Relaxed structures: Hg3SSe2

In Hg3SSe2, one Hg atom in 18 (site 3 of 3) was replaced by Zn or In. All runs used one cell of 36 atoms, in which the atoms and the lattice relaxed.

Hg3SSe2 (Cc), relaxed in HISS (our DFT code):
{"group": "Cc", "cell": {"a": 7.399, "b": 12.824, "c": 7.4, "beta": 109.41}, "sites": [["Hg", "4a", 0.4853, 0.0832, 0.4865], ["Hg", "4a", 0.4969, 0.2567, 0.9877], ["Hg", "4a", 0.4997, 0.4219, 0.5004], ["S", "4a", 0.1194, 0.0812, 0.3665], ["Se", "4a", 0.1183, 0.2478, 0.8669], ["Se", "4a", 0.1195, 0.4155, 0.3665]]}

Hg3SSe2 (Cc), relaxed in LDA (CP2K):
{"group": "Cc", "cell": {"a": 7.34, "b": 12.734, "c": 7.337, "beta": 109.35}, "sites": [["Hg", "4a", 0.0001, 0.078, 0.9994], ["Hg", "4a", 0.0027, 0.2433, 0.5125], ["Hg", "4a", 0.0153, 0.4166, 0.0137], ["S", "4a", 0.3807, 0.4188, 0.1336], ["Se", "4a", 0.3803, 0.0845, 0.1334], ["Se", "4a", 0.3817, 0.2522, 0.6329]]}

Zn substituting for Hg (site 3 of 3) in Hg3SSe2 (Cc), 1 in 18, relaxed in r2SCAN (our DFT code):
36
Lattice="1.2339 -6.4358 7.0061 1.2354 6.4377 7.0076 -9.9026 -0.0003 7.0067" pbc="T T T"
S -0.012 1.049 2.559
Hg -1.189 -1.006 3.552
Se -1.267 3.21 6.024
S -1.088 -1.044 6.133
Se -4.967 1.106 6.086
Hg -2.413 -3.127 6.898
Hg -6.271 -1.077 6.881
Zn 1.131 -1.069 6.909
Hg -2.437 1.004 6.983
Se 1.214 -1.089 9.382
Se -2.522 -3.185 9.563
Se -6.205 -1.088 9.561
S -2.504 1.035 9.556
Se -6.232 3.218 9.62
Se 1.212 3.244 9.567
Se -2.464 5.354 9.609
Hg -3.801 -5.365 10.42
Hg 0.012 -3.273 10.357
Hg -0.065 1.038 10.351
Hg -3.693 3.128 10.426
Hg -7.425 -3.269 10.493
Hg -3.723 -1.002 10.549
Hg -7.51 1.033 10.486
Se -0.017 1.07 13.027
S -7.469 5.395 13.048
S -3.752 -1.044 13.109
Se -3.732 3.175 13.095
Se -7.554 -3.098 13.153
Se -7.545 0.947 13.154
Hg -1.32 -1.068 13.946
Hg -8.653 3.283 13.907
Hg -8.663 -5.402 14.001
Hg -5.002 -3.13 13.959
Hg -5.013 1.011 14.038
S -4.998 1.073 16.614
Hg -6.235 -1.008 17.475

Zn substituting for Hg (site 3 of 3) in Hg3SSe2 (Cc), 1 in 18, relaxed in PBEsol (our DFT code):
36
Lattice="1.2267 -6.3849 6.948 1.2279 6.3858 6.9486 -9.8171 -0.0006 6.9436" pbc="T T T"
S -0.013 1.04 2.537
Hg -1.18 -0.997 3.518
Se -4.922 1.094 6.036
Se -1.255 3.184 5.975
S -1.087 -1.037 6.076
Hg -2.392 -3.101 6.842
Hg -6.226 -1.067 6.828
Zn 1.122 -1.061 6.848
Hg -2.412 0.993 6.925
Se 1.212 -1.08 9.309
Se -2.495 -3.164 9.485
Se -6.151 -1.079 9.482
S -2.479 1.029 9.476
Se -6.175 3.19 9.533
Se 1.204 3.216 9.489
Se -2.442 5.31 9.523
Hg -3.768 -5.324 10.336
Hg 0.022 -3.246 10.273
Hg -0.064 1.028 10.268
Hg -3.658 3.103 10.341
Hg -7.36 -3.247 10.396
Hg -3.683 -0.995 10.449
Hg -7.451 1.028 10.391
Se -0.012 1.063 12.92
S -7.404 5.349 12.936
Se -7.48 -3.079 13.037
S -3.714 -1.036 12.991
Se -7.47 0.943 13.039
Se -3.697 3.153 12.986
Hg -4.947 -3.103 13.835
Hg -1.308 -1.06 13.824
Hg -8.575 3.254 13.787
Hg -8.583 -5.359 13.879
Hg -4.956 0.999 13.916
S -4.948 1.063 16.469
Hg -6.167 -1 17.328

Zn substituting for Hg (site 3 of 3) in Hg3SSe2 (Cc), 1 in 18, relaxed in HISS (our DFT code):
36
Lattice="1.2216 -6.3794 6.9492 1.2242 6.383 6.952 -9.8239 -0.0005 6.9532" pbc="T T T"
S -0.014 1.041 2.541
Hg -1.187 -0.998 3.515
Se -4.93 1.094 6.038
Se -1.257 3.182 5.983
S -1.104 -1.036 6.076
Hg -2.405 -3.103 6.848
Hg -6.222 -1.065 6.835
Zn 1.119 -1.059 6.856
Hg -2.423 0.998 6.929
Se 1.204 -1.077 9.327
Se -2.5 -3.16 9.488
Se -6.16 -1.078 9.49
S -2.484 1.032 9.482
Se -6.183 3.191 9.538
Se 1.199 3.216 9.494
Se -2.451 5.307 9.527
Hg -3.77 -5.32 10.341
Hg 0.011 -3.241 10.283
Hg -0.067 1.031 10.278
Hg -3.67 3.105 10.348
Hg -7.368 -3.244 10.405
Hg -3.693 -0.995 10.449
Hg -7.453 1.027 10.402
Se -0.02 1.065 12.93
Se -7.485 -3.086 13.042
S -3.723 -1.034 12.995
Se -7.477 0.953 13.045
Se -3.708 3.151 12.991
S -7.41 5.347 12.951
Hg -4.959 -3.099 13.845
Hg -1.313 -1.055 13.83
Hg -8.589 3.255 13.805
Hg -8.595 -5.355 13.892
Hg -4.969 0.999 13.921
S -4.958 1.062 16.477
Hg -6.178 -0.999 17.341

Zn substituting for Hg (site 3 of 3) in Hg3SSe2 (Cc), 1 in 18, relaxed in LDA (CP2K):
36
Lattice="1.2165 -6.3331 6.8926 1.2173 6.3338 6.8932 -9.7381 -0.0003 6.8889" pbc="T T T"
S -0.013 1.033 2.516
Hg -1.172 -0.986 3.493
Se -1.245 3.156 5.928
S -1.073 -1.029 6.03
Se -4.882 1.085 5.988
Hg -2.374 -3.074 6.785
Hg -6.176 -1.059 6.773
Zn 1.116 -1.055 6.795
Hg -2.394 0.982 6.867
Se 1.2 -1.07 9.233
Se -2.475 -3.137 9.408
Se -6.101 -1.07 9.407
S -2.46 1.021 9.399
Se 1.193 3.194 9.412
Se -2.421 5.267 9.449
Se -6.126 3.167 9.459
Hg 0.021 -3.218 10.192
Hg -0.063 1.024 10.187
Hg -3.738 -5.28 10.253
Hg -7.302 -3.219 10.316
Hg -7.389 1.022 10.308
Hg -3.63 3.079 10.258
Hg -3.654 -0.987 10.367
Se -0.013 1.054 12.818
S -7.346 5.304 12.832
Se -7.421 -3.056 12.936
S -3.684 -1.028 12.889
Se -7.41 0.932 12.936
Se -3.668 3.127 12.882
Hg -4.909 -3.08 13.726
Hg -1.295 -1.052 13.715
Hg -8.506 3.223 13.676
Hg -8.514 -5.318 13.768
Hg -4.918 0.991 13.805
S -4.91 1.055 16.339
Hg -6.124 -0.99 17.188

In substituting for Hg (site 3 of 3) in Hg3SSe2 (Cc), 1 in 18, relaxed in r2SCAN (our DFT code):
36
Lattice="1.2468 -6.4845 7.0591 1.2472 6.4857 7.06 -9.9806 0.0002 7.0557" pbc="T T T"
S -0.023 1.052 2.578
Hg -1.248 -1.025 3.495
S -1.189 -1.05 6.134
Se -5.018 1.092 6.117
Se -1.282 3.23 6.078
Hg -2.488 -3.192 6.965
Hg -6.335 -1.084 6.957
In 1.184 -1.078 6.972
Hg 1.218 3.347 6.972
Hg 1.199 -5.508 7.063
Hg -2.51 1.058 7.052
Se -2.55 -3.197 9.633
Se -6.228 -1.086 9.639
Se 1.222 -1.099 9.594
S -2.526 1.046 9.627
Se 1.232 3.266 9.642
Se -6.282 3.246 9.681
Se -2.517 5.389 9.671
Hg -3.814 -5.391 10.495
Hg -0.042 -3.368 10.464
Hg -7.467 -3.277 10.487
Hg -7.578 1.039 10.472
Hg -0.108 1.111 10.456
Hg -3.733 3.14 10.499
Hg -3.73 -0.998 10.64
Se -0.027 1.082 13.134
Se -7.535 -3.233 13.208
S -3.764 -1.05 13.203
Se -7.514 1.053 13.199
Se -3.775 3.222 13.175
S -7.523 5.431 13.156
Hg -4.937 -3.159 14.075
Hg -1.319 -1.079 14.054
Hg -4.933 1.026 14.172
S -5.023 1.08 16.739
Hg -6.195 -1.012 17.637

In substituting for Hg (site 3 of 3) in Hg3SSe2 (Cc), 1 in 18, relaxed in PBEsol (our DFT code):
36
Lattice="1.2396 -6.4317 6.9947 1.2406 6.4325 6.9952 -9.8961 -0.0005 6.986" pbc="T T T"
S -0.021 1.044 2.554
Hg -1.231 -1.013 3.465
Se -1.271 3.203 6.027
S -1.199 -1.043 6.073
Se -4.97 1.084 6.063
Hg -2.462 -3.164 6.904
Hg -6.28 -1.073 6.886
In 1.174 -1.07 6.906
Hg 1.213 3.323 6.907
Hg 1.199 -5.459 6.995
Hg -2.48 1.043 6.991
Se -2.523 -3.177 9.55
Se -6.176 -1.08 9.548
Se 1.219 -1.089 9.525
S -2.505 1.039 9.542
Se -6.22 3.219 9.586
Se 1.222 3.237 9.556
Se -2.489 5.346 9.578
Hg -3.784 -5.353 10.4
Hg -7.405 -3.26 10.377
Hg -0.029 -3.336 10.371
Hg -7.513 1.036 10.368
Hg -0.108 1.097 10.365
Hg -3.693 3.122 10.405
Hg -3.697 -0.994 10.528
Se -0.02 1.073 13.02
S -7.452 5.385 13.033
Se -7.459 -3.221 13.074
S -3.727 -1.043 13.074
Se -7.441 1.06 13.068
Se -3.736 3.195 13.058
Hg -4.895 -3.13 13.935
Hg -1.311 -1.07 13.918
Hg -4.895 1.011 14.028
S -4.97 1.067 16.577
Hg -6.136 -1.005 17.47

In substituting for Hg (site 3 of 3) in Hg3SSe2 (Cc), 1 in 18, relaxed in LDA (CP2K):
36
Lattice="1.2302 -6.3802 6.9368 1.2312 6.3807 6.9371 -9.8182 -0.0006 6.9276" pbc="T T T"
S -0.021 1.037 2.535
Hg -1.223 -1.003 3.439
S -1.195 -1.036 6.022
Se -4.931 1.073 6.01
Se -1.261 3.174 5.983
Hg -2.445 -3.134 6.843
Hg -6.229 -1.065 6.83
In 1.166 -1.063 6.848
Hg 1.208 3.289 6.847
Hg 1.194 -5.413 6.936
Hg -2.463 1.027 6.93
Se -2.503 -3.151 9.471
Se -6.127 -1.071 9.47
Se 1.209 -1.08 9.454
S -2.483 1.032 9.464
Se -6.17 3.198 9.504
Se 1.212 3.213 9.477
Se -2.47 5.303 9.497
Hg -3.755 -5.31 10.312
Hg -0.026 -3.304 10.29
Hg -7.348 -3.235 10.295
Hg -7.451 1.034 10.283
Hg -0.103 1.088 10.284
Hg -3.665 3.099 10.317
Hg -3.668 -0.987 10.437
Se -0.019 1.065 12.918
Se -3.707 3.17 12.947
S -7.392 5.34 12.927
Se -7.395 -3.203 12.965
S -3.696 -1.036 12.964
Se -7.375 1.056 12.957
Hg -4.859 -3.108 13.815
Hg -1.298 -1.064 13.8
Hg -4.86 1.003 13.906
S -4.93 1.058 16.437
Hg -6.096 -0.995 17.326
